Relaxed structures: AgNi2GaF8

Films of AgNi2GaF8 were cut with (010) or (100) faces. Each has the bulk's composition, and bare surfaces. Indices refer to the conventional cell of the ordered crystal (Cmmm). The in-plane lattice was held at the bulk's, and all atoms relaxed.

The (010) surface of AgNi2GaF8 (Cmmm), 10.1 Å film, spin-polarized, relaxed in HSE06:
36
Lattice="6.5115 0 0 0 6.6899 0 0 0 22.5462" pbc="T T F"
F 0 0 6.538
F 3.256 0 6.687
Ag 0 3.345 7.263
Ni 1.62 0 7.737
Ni 4.892 0 7.737
F 1.942 2.083 7.775
F 4.569 2.083 7.775
F 1.942 4.607 7.775
F 4.569 4.607 7.775
Ga 3.256 3.345 8.129
F 0 0 8.921
F 3.256 0 9.344
F 0 3.345 10.03
F 3.256 3.345 9.962
Ag 0 0 11.273
Ga 3.256 0 11.273
F 1.936 1.372 11.273
F 4.576 1.372 11.273
Ni 1.545 3.345 11.273
Ni 4.966 3.345 11.273
F 1.936 5.318 11.273
F 4.576 5.318 11.273
F 0 3.345 12.517
F 3.256 3.345 12.584
F 3.256 0 13.202
F 0 0 13.625
Ga 3.256 3.345 14.417
Ni 1.62 0 14.81
Ni 4.892 0 14.81
F 1.942 2.083 14.771
F 4.569 2.083 14.771
F 1.942 4.607 14.771
F 4.569 4.607 14.771
Ag 0 3.345 15.283
F 3.256 0 15.859
F 0 0 16.008

The (010) surface of AgNi2GaF8 (Cmmm), 10.1 Å film, spin-polarized, relaxed in PBEsol:
36
Lattice="6.4551 0 0 0 6.666 0 0 0 22.5462" pbc="T T F"
F 0 0 6.626
F 3.228 0 6.732
Ag 0 3.333 7.483
Ni 1.615 0 7.802
Ni 4.841 0 7.802
F 1.91 2.061 7.809
F 4.545 2.061 7.809
F 1.91 4.605 7.809
F 4.545 4.605 7.809
Ga 3.228 3.333 8.147
F 0 0 8.993
F 3.228 0 9.337
F 0 3.333 10.043
F 3.228 3.333 9.993
Ag 0 0 11.273
Ga 3.228 0 11.273
F 1.894 1.369 11.273
F 4.561 1.369 11.273
Ni 1.545 3.333 11.273
Ni 4.91 3.333 11.273
F 1.894 5.297 11.273
F 4.561 5.297 11.273
F 0 3.333 12.503
F 3.228 3.333 12.553
F 3.228 0 13.209
F 0 0 13.553
Ga 3.228 3.333 14.399
Ni 1.615 0 14.744
Ni 4.841 0 14.744
F 1.91 2.061 14.737
F 4.545 2.061 14.737
F 1.91 4.605 14.737
F 4.545 4.605 14.737
Ag 0 3.333 15.063
F 3.228 0 15.814
F 0 0 15.92

The (010) surface of AgNi2GaF8 (Cmmm), 10.1 Å film, spin-polarized, relaxed in r2SCAN:
36
Lattice="6.4762 0 0 0 6.6481 0 0 0 22.5462" pbc="T T F"
F 0 0 6.598
F 3.238 0 6.716
Ag 0 3.324 7.421
Ni 1.619 0 7.79
Ni 4.857 0 7.79
F 1.927 2.058 7.831
F 4.55 2.058 7.831
F 1.927 4.59 7.831
F 4.55 4.59 7.831
Ga 3.238 3.324 8.158
F 0 0 8.975
F 3.238 0 9.343
F 0 3.324 10.029
F 3.238 3.324 9.991
Ag 0 0 11.273
Ga 3.238 0 11.273
F 1.921 1.365 11.273
F 4.555 1.365 11.273
Ni 1.546 3.324 11.273
Ni 4.931 3.324 11.273
F 1.921 5.283 11.273
F 4.555 5.283 11.273
F 0 3.324 12.518
F 3.238 3.324 12.555
F 3.238 0 13.204
F 0 0 13.572
Ga 3.238 3.324 14.388
F 1.927 2.058 14.716
F 4.55 2.058 14.716
F 1.927 4.59 14.716
F 4.55 4.59 14.716
Ni 1.619 0 14.756
Ni 4.857 0 14.756
Ag 0 3.324 15.125
F 3.238 0 15.83
F 0 0 15.949

The (100) surface of AgNi2GaF8 (Cmmm), 10.0 Å film, spin-polarized, relaxed in HSE06:
36
Lattice="6.5115 0 0 0 6.8637 0 0 0 22.3737" pbc="T T F"
F 2.027 3.432 6.496
F 4.485 3.432 6.496
Ag 0 3.432 7.318
F 3.256 1.275 7.741
F 3.256 5.589 7.741
Ga 3.256 3.432 7.816
Ni 1.622 0 7.932
Ni 4.89 0 7.932
F 0 1.153 7.868
F 0 5.711 7.868
F 1.943 3.432 9.173
F 4.569 3.432 9.173
F 1.958 0 9.847
F 4.553 0 9.847
Ag 0 0 11.187
Ga 3.256 0 11.187
F 3.256 1.981 11.187
F 0 2.257 11.187
Ni 1.629 3.432 11.187
Ni 4.883 3.432 11.187
F 0 4.606 11.187
F 3.256 4.883 11.187
F 1.958 0 12.527
F 4.553 0 12.527
F 1.943 3.432 13.201
F 4.569 3.432 13.201
Ni 1.622 0 14.442
Ni 4.89 0 14.442
F 0 1.153 14.506
F 0 5.711 14.506
F 3.256 1.275 14.632
Ga 3.256 3.432 14.557
F 3.256 5.589 14.632
Ag 0 3.432 15.056
F 2.027 3.432 15.878
F 4.485 3.432 15.878

The (100) surface of AgNi2GaF8 (Cmmm), 10.0 Å film, spin-polarized, relaxed in PBEsol:
36
Lattice="6.4551 0 0 0 6.7581 0 0 0 22.3737" pbc="T T F"
F 1.96 3.379 6.529
F 4.496 3.379 6.529
Ag 0 3.379 7.529
F 0 1.155 7.842
F 3.228 1.272 7.766
Ga 3.228 3.379 7.83
F 3.228 5.486 7.766
F 0 5.603 7.842
Ni 1.61 0 7.921
Ni 4.845 0 7.921
F 1.889 3.379 9.194
F 4.566 3.379 9.194
F 1.908 0 9.849
F 4.547 0 9.849
Ag 0 0 11.187
Ga 3.228 0 11.187
F 3.228 1.979 11.187
F 0 2.204 11.187
Ni 1.63 3.379 11.187
Ni 4.825 3.379 11.187
F 0 4.554 11.187
F 3.228 4.779 11.187
F 1.908 0 12.525
F 4.547 0 12.525
F 1.889 3.379 13.18
F 4.566 3.379 13.18
Ni 1.61 0 14.453
Ni 4.845 0 14.453
F 0 1.155 14.532
Ga 3.228 3.379 14.544
F 0 5.603 14.532
F 3.228 1.272 14.608
F 3.228 5.486 14.608
Ag 0 3.379 14.845
F 1.96 3.379 15.844
F 4.496 3.379 15.844

The (100) surface of AgNi2GaF8 (Cmmm), 10.0 Å film, spin-polarized, relaxed in r2SCAN:
36
Lattice="6.4762 0 0 0 6.7956 0 0 0 22.3737" pbc="T T F"
F 1.981 3.398 6.526
F 4.495 3.398 6.526
Ag 0 3.398 7.536
F 3.238 1.276 7.767
Ga 3.238 3.398 7.817
F 3.238 5.52 7.767
Ni 1.616 0 7.941
Ni 4.86 0 7.941
F 0 1.149 7.898
F 0 5.646 7.898
F 1.929 3.398 9.194
F 4.548 3.398 9.194
F 1.939 0 9.85
F 4.537 0 9.85
Ag 0 0 11.187
Ga 3.238 0 11.187
F 3.238 1.971 11.187
F 0 2.226 11.187
Ni 1.633 3.398 11.187
Ni 4.844 3.398 11.187
F 0 4.569 11.187
F 3.238 4.825 11.187
F 1.939 0 12.524
F 4.537 0 12.524
F 1.929 3.398 13.18
F 4.548 3.398 13.18
Ni 1.616 0 14.433
Ni 4.86 0 14.433
F 0 1.149 14.475
F 0 5.646 14.475
F 3.238 1.276 14.607
Ga 3.238 3.398 14.556
F 3.238 5.52 14.607
Ag 0 3.398 14.838
F 1.981 3.398 15.848
F 4.495 3.398 15.848
